Relaxed structures: Al3Ni2

One point defect at a time was put into Al3Ni2: Al vacancy (6-fold site); Al vacancy (11-fold site); Ni vacancy. The perfect cell has 30 atoms. Its lattice was held, and the atoms relaxed.

A neutral Al vacancy (6-fold site) in Al3Ni2 (P-3m1), 30-atom cell, relaxed in PBE (VASP):
{"group": "P-31m", "cell": {"a": 7.001, "c": 9.812}, "sites": [["Al", "1b", 0, 0, 0.5], ["Al", "2c", "1/3", "2/3", 0], ["Al", "2d", "1/3", "2/3", 0.5], ["Al", "6k", 0, 0.3328, 0.8254], ["Al", "6k", 0, 0.3335, 0.3233], ["Ni", "6k", 0, 0.3251, 0.074], ["Ni", "6k", 0, 0.3333, 0.5735]]}

A neutral Al vacancy (11-fold site) in Al3Ni2 (P-3m1), 30-atom cell, relaxed in PBE (VASP):
{"group": "P31m", "cell": {"a": 7.001, "c": 9.812}, "sites": [["Al", "1a", 0, 0, 0.1796], ["Al", "2b", "1/3", "2/3", 0.175], ["Al", "2b", "1/3", "2/3", 0.6783], ["Al", "3c", 0, 0.3255, 0.509], ["Al", "3c", 0, 0.3354, 0.9965], ["Al", "3c", 0, 0.6658, 0.3236], ["Al", "3c", 0, 0.6858, 0.8178], ["Ni", "1a", 0, 0, 0.4284], ["Ni", "1a", 0, 0, 0.9371], ["Ni", "2b", "1/3", "2/3", 0.4261], ["Ni", "2b", "1/3", "2/3", 0.9258], ["Ni", "3c", 0, 0.6578, 0.5702], ["Ni", "3c", 0, 0.6674, 0.0724]]}

A neutral Ni vacancy in Al3Ni2 (P-3m1), 30-atom cell, relaxed in PBE (VASP):
{"group": "P31m", "cell": {"a": 7.001, "c": 9.812}, "sites": [["Al", "1a", 0, 0, 0.1685], ["Al", "1a", 0, 0, 0.6767], ["Al", "2b", "1/3", "2/3", 0.1771], ["Al", "2b", "1/3", "2/3", 0.6752], ["Al", "3c", 0, 0.3222, 0.0021], ["Al", "3c", 0, 0.3336, 0.4992], ["Al", "3c", 0, 0.6586, 0.8243], ["Al", "3c", 0, 0.6698, 0.3234], ["Ni", "1a", 0, 0, 0.4252], ["Ni", "2b", "1/3", "2/3", 0.4266], ["Ni", "2b", "1/3", "2/3", 0.9269], ["Ni", "3c", 0, 0.6621, 0.073], ["Ni", "3c", 0, 0.668, 0.575]]}
